Crystal record: NaSr2CsCl6 (R3)

NaSr2CsCl6 was derived from NaSr2TlCl6 (R3) by replacing Tl by Cs.

r2SCAN: meta-GGA DFT (our DFT code), gave the structure
HSE06: hybrid DFT (VASP), at the r2SCAN geometry

Computing times, on virtual CPUs of a shared AMD EPYC server
Method | k-points | One run
r2SCAN (our DFT code) | 4×4×4 | 50 s on 1 CPU
TPSS (VASP) | 4×4×4 | not given
DD-r2SCANH (VASP) | 2×2×2 | not given
HSE06 (VASP) | 2×2×2 | not given
HSE06+BSE (VASP) | 4×4×4 | not given
One run is the wall time to compute the 10-atom cell from scratch, at fixed geometry with those k-points, plus any analysis of its bands, orbitals and charges, which differs between methods. One run of DD-r2SCANH (VASP) leaves out the run for its permittivity. The time of a method with +BSE in its name includes its semilocal bands and screening, but not the run whose gap it borrows.

The crystal is trigonal (R3). Its primitive cell in JSON:
{"lattice_angstrom": [[3.7989, 2.1933, 6.6213], [-3.7989, 2.1933, 6.6213], [0.0, -4.3866, 6.6213]], "species": ["Na", "Cl", "Cl", "Cl", "Cl", "Cl", "Cl", "Sr", "Sr", "Cs"], "fractional": [[0.997, 0.997, 0.997], [0.0644, 0.4079, 0.6995], [0.4079, 0.6995, 0.0644], [0.6995, 0.0644, 0.4079], [0.9902, 0.5841, 0.1149], [0.5841, 0.1149, 0.9902], [0.1149, 0.9902, 0.5841], [0.7963, 0.7963, 0.7963], [0.309, 0.309, 0.309], [0.5371, 0.5371, 0.5371]]}

At 0 K, r2SCAN finds no imaginary vibration at the zone centre, though the machine-learned potential PET-OMAD-S finds a vibration that is very soft or unstable.

Property | Method and value
Band gap (eV) | r2SCAN gives 5.78, HSE06 gives 6.43
Formation energy (eV/atom) | r2SCAN gives −2.547
Volume per atom (Å³) | r2SCAN gives 33.10
Mean static permittivity | r2SCAN gives 7.1

In r2SCAN the gap is nearly direct; the valence edge is mainly Cl p; the conduction edge is mainly Cs s, Sr s and Cl s. The hybrid DD-r2SCANH in the program VASP disagrees on the band gap, giving 8.60 eV. Local-orbital PBEsol in the program CP2K has no result, as its relaxation didn't settle in 14 steps. Excitons were added by the Bethe-Salpeter equation (HSE06+BSE, in VASP), on PBEsol bands moved rigidly to the gap of HSE06. In tests, such excitons' binding energies lay up to 35% above those of published calculations. The ions are held still. In a polar crystal their screening weakens the real binding, at times severalfold if it is well under 1 eV. The equation's k-mesh and limited bands can put its refractive index 5% off, or 10% near the absorption edge. HSE06's gap is often 1 to 3 eV too narrow in a wide-gap crystal, and about 1 eV in a thin film, which puts the excitons too low by as much, and an index up to 15% too high. In HSE06+BSE, the lowest direct exciton's binding energy is 0.88 eV and the mean refractive index at 589 nm is 1.73. The binding energy counts from the smallest direct gap, and that exciton is dark or weak.